Crystal record: Rh8Ni6SnGe (Cmmm)

Rh8Ni6SnGe was built from Rh4Ni3Ge (I4/mmm) by replacing 50% of the Ge by Sn in an ordered pattern.

We optimised the atoms and lattice with plane-wave PBEsol, keeping the symmetry. For comparison we relaxed it with the machine-learned potential MACE-MPA-0 and r2SCAN.

Computing times, on virtual CPUs of a shared AMD EPYC server
Method | k-points | One run
PBEsol | 6×6×6 | 1.7 min on 2 CPUs
r2SCAN | 6×6×6 | 1.8 min on 2 CPUs
MACE-MPA-0 | n/a | under 1 s on 1 CPU
PBEsol+DMFT (w2dynamics) | 6×8×8 | not given
One run is the wall time to compute the 16-atom cell from scratch, at fixed geometry with those k-points, plus any analysis of its bands, orbitals and charges, which differs between methods. DMFT's k-points and times are for primitive cells, which can have fewer atoms, and one run covers its bands and all the iterations of its loop.

The spins were started parallel, and another order may lie lower. The k-mesh alone can make changes of about 3% in the density of states, so its trend here is hardly resolved.

The crystal is orthorhombic, Cmmm (No. 65), with a = 5.405 Å, b = 14.002 Å, c = 5.399 Å. Its sites are Ni 2a (0, 0, 0), 2c (0, 1/2, 1/2), 4i (0, 0.2500, 0), 4j (0, 0.2536, 1/2); Sn 2b (0, 1/2, 0); Ge 2d (0, 0, 1/2); Rh 16r (0.245, 0.1294, 0.254).

Method | Formation energy (eV/atom) | Spin moment per atom (μB) | Volume per atom (Å³) | Bulk modulus (GPa)
PBEsol | −0.082 | 0.17 | 12.77 | 236
MACE-MPA-0 | −0.100 | n/a | 13.33 | 211
r2SCAN | n/a | 0.62 | n/a | n/a

It has no band gap in PBEsol, and the states at the Fermi level are mainly Rh d and Ni d. With 7×8×8 k-points in place of 6×6×6, PBEsol gives a spin moment per atom of 0.13 μB. The hybrid HSE06 in a DFT program has no result, as it relaxes the crystal to another structure. Dynamical mean-field theory (PBEsol+DMFT in w2dynamics; U = 8.5 eV and J = 0.93 eV on Ni d; U = 4.5 eV and J = 0.67 eV on Rh d) describes the paramagnet at 600 K. Such results depend on U and J. The paramagnet is a Fermi liquid. It has a mass enhancement of 1.5 and no large unscreened d moment.

At 0 K, PBEsol finds no imaginary vibration at the zone centre, though r2SCAN finds it unstable, with imaginary vibration at the zone centre (down to 35i cm⁻¹). Its PBEsol energy of mixing from Rh4Ni3Ge and Rh4Ni3Sn in the I4/mmm structure is +10 meV/atom.